Relaxed structures: BeZn2Te2Se

In BeZn2Te2Se, every Zn atom was replaced by Mg, Cd or Hg. Each began in the structure of BeZn2Te2Se, and the atoms and the lattice relaxed within its symmetry.

BeZn2Te2Se (Cm), relaxed in PBEsol:
{"group": "Cm", "cell": {"a": 21.248, "b": 4.086, "c": 7.058, "beta": 109.32}, "sites": [["Be", "2a", 0.2531, 0, 0.2371], ["Be", "2a", 0.2539, 0.5, 0.7723], ["Se", "2a", 0.2862, 0.5, 0.1211], ["Se", "2a", 0.4558, 0.5, 0.6194], ["Te", "2a", 0.1325, 0.5, 0.6402], ["Te", "2a", 0.1328, 0, 0.1246], ["Te", "2a", 0.2868, 0, 0.6196], ["Te", "2a", 0.4586, 0, 0.1275], ["Zn", "2a", 0.0767, 0, 0.739], ["Zn", "2a", 0.088, 0.5, 0.2578], ["Zn", "2a", 0.409, 0.5, 0.2525], ["Zn", "2a", 0.4167, 0, 0.7387]]}

BeMg2Te2Se (Cm), relaxed in r2SCAN:
{"group": "Cm", "cell": {"a": 22.483, "b": 4.248, "c": 7.328, "beta": 108.97}, "sites": [["Be", "2a", 0.2513, 0, 0.2366], ["Be", "2a", 0.2527, 0.5, 0.7712], ["Mg", "2a", 0.0771, 0, 0.7381], ["Mg", "2a", 0.089, 0.5, 0.2587], ["Mg", "2a", 0.405, 0.5, 0.251], ["Mg", "2a", 0.4154, 0, 0.7355], ["Se", "2a", 0.2832, 0.5, 0.1159], ["Se", "2a", 0.4564, 0.5, 0.6196], ["Te", "2a", 0.1375, 0.5, 0.6464], ["Te", "2a", 0.1379, 0, 0.1279], ["Te", "2a", 0.2849, 0, 0.619], ["Te", "2a", 0.4593, 0, 0.1301]]}

BeCd2Te2Se (Cm), unstable to distortion according to a learned potential, relaxed in r2SCAN:
{"group": "Cm", "cell": {"a": 22.81, "b": 4.317, "c": 7.439, "beta": 108.94}, "sites": [["Be", "2a", 0.2514, 0, 0.2358], ["Be", "2a", 0.2526, 0.5, 0.7731], ["Cd", "2a", 0.0772, 0, 0.7375], ["Cd", "2a", 0.0909, 0.5, 0.2614], ["Cd", "2a", 0.4045, 0.5, 0.2443], ["Cd", "2a", 0.4122, 0, 0.7369], ["Se", "2a", 0.2814, 0.5, 0.1134], ["Se", "2a", 0.4562, 0.5, 0.6191], ["Te", "2a", 0.1396, 0.5, 0.6501], ["Te", "2a", 0.1401, 0, 0.1292], ["Te", "2a", 0.2824, 0, 0.6179], ["Te", "2a", 0.4614, 0, 0.1313]]}

BeHg2Te2Se (Cm), unstable to distortion according to a learned potential, relaxed in r2SCAN:
{"group": "Cm", "cell": {"a": 22.833, "b": 4.331, "c": 7.449, "beta": 108.83}, "sites": [["Be", "2a", 0.2474, 0, 0.2238], ["Be", "2a", 0.2479, 0.5, 0.7654], ["Hg", "2a", 0.0901, 0.5, 0.2514], ["Hg", "2a", 0.0954, 0, 0.7654], ["Hg", "2a", 0.403, 0, 0.7326], ["Hg", "2a", 0.4282, 0.5, 0.2766], ["Se", "2a", 0.047, 0, 0.3825], ["Se", "2a", 0.2185, 0, 0.8865], ["Te", "2a", 0.0342, 0.5, 0.861], ["Te", "2a", 0.2192, 0.5, 0.3813], ["Te", "2a", 0.3587, 0.5, 0.8789], ["Te", "2a", 0.3605, 0, 0.3445]]}

BeCd2Te2Se (Cm), held on the lattice of BeZn2Te2Se, relaxed in PBEsol:
{"group": "Cm", "cell": {"a": 21.248, "b": 4.086, "c": 7.058, "beta": 109.32}, "sites": [["Be", "2a", 0.2426, 0, 0.248], ["Be", "2a", 0.2443, 0.5, 0.7881], ["Cd", "2a", 0.0898, 0.5, 0.1831], ["Cd", "2a", 0.0993, 0, 0.6971], ["Cd", "2a", 0.4045, 0, 0.775], ["Cd", "2a", 0.4322, 0.5, 0.3282], ["Se", "2a", 0.0478, 0, 0.3195], ["Se", "2a", 0.2198, 0, 0.9098], ["Te", "2a", 0.0322, 0.5, 0.7886], ["Te", "2a", 0.2195, 0.5, 0.4109], ["Te", "2a", 0.3587, 0, 0.3771], ["Te", "2a", 0.3592, 0.5, 0.9244]]}

BeCd2Te2Se (Cm), held on the lattice of BeZn2Te2Se, relaxed in r2SCAN:
{"group": "Cm", "cell": {"a": 21.409, "b": 4.119, "c": 7.115, "beta": 109.33}, "sites": [["Be", "2a", 0.2544, 0, 0.2097], ["Be", "2a", 0.2571, 0.5, 0.7495], ["Cd", "2a", 0.0717, 0, 0.6837], ["Cd", "2a", 0.0919, 0.5, 0.2251], ["Cd", "2a", 0.4001, 0.5, 0.3049], ["Cd", "2a", 0.4115, 0, 0.8092], ["Se", "2a", 0.28, 0.5, 0.0885], ["Se", "2a", 0.455, 0.5, 0.6795], ["Te", "2a", 0.14, 0, 0.0858], ["Te", "2a", 0.1418, 0.5, 0.6218], ["Te", "2a", 0.282, 0, 0.589], ["Te", "2a", 0.4644, 0, 0.2033]]}
